Relaxed structures: Si2CGe

A uniaxial stress strained Si2CGe along [1-100]. Positive strain is tensile. Indices refer to the conventional cell of the ordered crystal (P3m1). The atoms and the rest of the lattice relaxed, so that the only stress is the imposed one.

Si2CGe (P3m1), +0.75% uniaxial strain along [1-100], relaxed in PBEsol (GPAW):
{"group": "Cm", "cell": {"a": 5.895, "b": 3.372, "c": 18.014, "beta": 90.26}, "sites": [["C", "2a", 0.0052, 0, 0.4894], ["C", "2a", 0.1638, 0.5, 0.1553], ["C", "2a", 0.4948, 0.5, 0.0195], ["Ge", "2a", 0.1744, 0.5, 0.6516], ["Ge", "2a", 0.322, 0, 0.848], ["Ge", "2a", 0.3344, 0, 0.3172], ["Si", "2a", 0.0045, 0, 0.3836], ["Si", "2a", 0.162, 0.5, 0.0496], ["Si", "2a", 0.1727, 0.5, 0.5185], ["Si", "2a", 0.3313, 0, 0.1844], ["Si", "2a", 0.3434, 0, 0.7185], ["Si", "2a", 0.4914, 0.5, 0.9144]]}

Si2CGe (P3m1), +1.5% uniaxial strain along [1-100], relaxed in PBEsol (GPAW):
{"group": "Cm", "cell": {"a": 5.939, "b": 3.367, "c": 17.975, "beta": 90.45}, "sites": [["C", "2a", 0.0093, 0, 0.4893], ["C", "2a", 0.1615, 0.5, 0.1555], ["C", "2a", 0.4906, 0.5, 0.0195], ["Ge", "2a", 0.1801, 0.5, 0.6517], ["Ge", "2a", 0.3134, 0, 0.8479], ["Ge", "2a", 0.3355, 0, 0.3176], ["Si", "2a", 0.0081, 0, 0.3832], ["Si", "2a", 0.1583, 0.5, 0.0496], ["Si", "2a", 0.1774, 0.5, 0.5183], ["Si", "2a", 0.3296, 0, 0.1847], ["Si", "2a", 0.3511, 0, 0.7184], ["Si", "2a", 0.4851, 0.5, 0.9142]]}

Si2CGe (P3m1), +2.25% uniaxial strain along [1-100], relaxed in PBEsol (GPAW):
{"group": "Cm", "cell": {"a": 5.983, "b": 3.361, "c": 17.934, "beta": 90.48}, "sites": [["C", "2a", 0.0109, 0, 0.4893], ["C", "2a", 0.1605, 0.5, 0.1556], ["C", "2a", 0.4888, 0.5, 0.0194], ["Ge", "2a", 0.1816, 0.5, 0.652], ["Ge", "2a", 0.3094, 0, 0.8479], ["Ge", "2a", 0.3359, 0, 0.318], ["Si", "2a", 0.0103, 0, 0.383], ["Si", "2a", 0.1566, 0.5, 0.0496], ["Si", "2a", 0.1793, 0.5, 0.5183], ["Si", "2a", 0.3289, 0, 0.1849], ["Si", "2a", 0.3547, 0, 0.7182], ["Si", "2a", 0.4831, 0.5, 0.9139]]}

Si2CGe (P3m1), +2.25% uniaxial strain along [1-100], other dimensions held, relaxed in PBEsol (GPAW):
{"group": "Cm", "cell": {"a": 5.983, "b": 3.378, "c": 18.051, "beta": 90.0}, "sites": [["C", "2a", 0.0045, 0, 0.511], ["C", "2a", 0.1639, 0.5, 0.8446], ["C", "2a", 0.4955, 0.5, 0.9808], ["Ge", "2a", 0.1709, 0.5, 0.348], ["Ge", "2a", 0.3236, 0, 0.1516], ["Ge", "2a", 0.3339, 0, 0.6819], ["Si", "2a", 0.0058, 0, 0.6171], ["Si", "2a", 0.1626, 0.5, 0.9503], ["Si", "2a", 0.172, 0.5, 0.4817], ["Si", "2a", 0.3313, 0, 0.815], ["Si", "2a", 0.3415, 0, 0.282], ["Si", "2a", 0.4946, 0.5, 0.086]]}
